Relaxed structures: Ti7As2S2

One point defect at a time was put into Ti7As2S2: S vacancy; Ti vacancy (3-fold site). The perfect cell has 33 atoms. Its lattice was held, and the atoms relaxed.

A neutral S vacancy in Ti7As2S2 (Imm2), 33-atom cell, relaxed in r2SCAN:
32
Lattice="0 0 -7.7316 -5.0378 6.4843 3.8658 5.0378 6.4843 3.8658" pbc="T T T"
Ti -3.151 4.135 -4.737
Ti -0.208 4.135 -4.737
Ti 1.676 6.334 -3.873
S 1.631 3.387 -3.298
Ti -0.055 1.597 -3.186
Ti 3.359 8.329 -1.993
Ti -3.321 4.546 -1.834
Ti -0.037 4.546 -1.834
Ti 3.359 4.517 -1.81
Ti -3.398 8.463 -1.798
Ti 0.04 8.463 -1.798
As -1.679 6.541 -1.317
As 1.657 6.454 -1.307
Ti 1.651 2.35 -0.982
Ti -1.679 10.602 -0.975
Ti -1.679 2.286 -0.909
Ti 0.004 12.818 -0.007
S -0.004 3.165 0.594
S 0.048 9.871 0.568
Ti 1.668 4.918 0.715
Ti -1.679 4.958 0.688
Ti -1.679 8.099 0.709
Ti 1.734 8.082 0.68
As -3.368 6.492 1.881
As 0.009 6.492 1.881
As 3.359 6.478 1.873
As 0.022 12.938 2.559
Ti 0.029 8.834 2.884
Ti -1.679 6.62 3.853
S -1.679 9.588 4.441
S 1.684 9.649 4.46
Ti 0.012 11.403 4.581

A neutral S vacancy in Ti7As2S2 (Imm2), 33-atom cell, relaxed in PBEsol:
32
Lattice="0 0 -7.6603 -4.9824 6.4344 3.8301 4.9824 6.4344 3.8301" pbc="T T T"
Ti -3.12 4.101 -4.701
Ti -0.202 4.101 -4.701
Ti 1.656 6.278 -3.835
S 1.614 3.381 -3.265
Ti -0.045 1.6 -3.15
Ti 3.322 8.262 -1.981
Ti -3.29 4.512 -1.811
Ti -0.032 4.512 -1.811
Ti 3.322 4.483 -1.802
Ti -3.362 8.397 -1.789
Ti 0.041 8.397 -1.789
As 1.641 6.405 -1.275
As -1.661 6.486 -1.293
Ti 1.63 2.333 -0.976
Ti -1.661 10.522 -0.97
Ti -1.661 2.274 -0.915
Ti 0.005 12.712 -0.004
S -0.008 3.132 0.584
S 0.047 9.815 0.565
Ti -1.661 4.904 0.686
Ti 1.651 4.862 0.719
Ti 1.705 8.034 0.68
Ti -1.661 8.052 0.705
As 3.322 6.43 1.847
As -3.33 6.441 1.854
As 0.009 6.441 1.854
As 0.02 12.839 2.555
Ti 0.031 8.767 2.854
Ti -1.661 6.588 3.817
S -1.661 9.495 4.397
S 1.669 9.567 4.414
Ti 0.009 11.297 4.549

A neutral Ti vacancy (3-fold site) in Ti7As2S2 (Imm2), 33-atom cell, relaxed in r2SCAN:
{"group": "Imm2", "cell": {"a": 10.076, "b": 12.969, "c": 7.732}, "sites": [["As", "2a", 0, 0, 0.3188], ["As", "2b", 0, 0.5, 0.2391], ["As", "4c", 0.1576, 0, 0.7608], ["As", "4c", 0.1684, 0.5, 0.828], ["S", "4d", 0, 0.246, 0.0709], ["S", "8e", 0.1665, 0.2591, 0.5738], ["Ti", "4c", 0.1638, 0.5, 0.4978], ["Ti", "4d", 0, 0.1194, 0.5872], ["Ti", "4d", 0, 0.3211, 0.3754], ["Ti", "4d", 0, 0.3493, 0.765], ["Ti", "8e", 0.1648, 0.151, 0.2679], ["Ti", "8e", 0.1677, 0.1823, 0.8724], ["Ti", "8e", 0.1715, 0.3821, 0.0923]]}

A neutral Ti vacancy (3-fold site) in Ti7As2S2 (Imm2), 33-atom cell, relaxed in PBEsol:
{"group": "Imm2", "cell": {"a": 9.965, "b": 12.869, "c": 7.66}, "sites": [["As", "2a", 0, 0, 0.6809], ["As", "2b", 0, 0.5, 0.7615], ["As", "4c", 0.1563, 0, 0.2403], ["As", "4c", 0.169, 0.5, 0.1701], ["S", "4d", 0, 0.2462, 0.9283], ["S", "8e", 0.1666, 0.2601, 0.4264], ["Ti", "4c", 0.164, 0.5, 0.5022], ["Ti", "4d", 0, 0.121, 0.4134], ["Ti", "4d", 0, 0.3214, 0.6248], ["Ti", "4d", 0, 0.3496, 0.2354], ["Ti", "8e", 0.1651, 0.1519, 0.7335], ["Ti", "8e", 0.1669, 0.1823, 0.1273], ["Ti", "8e", 0.1716, 0.3812, 0.9067]]}
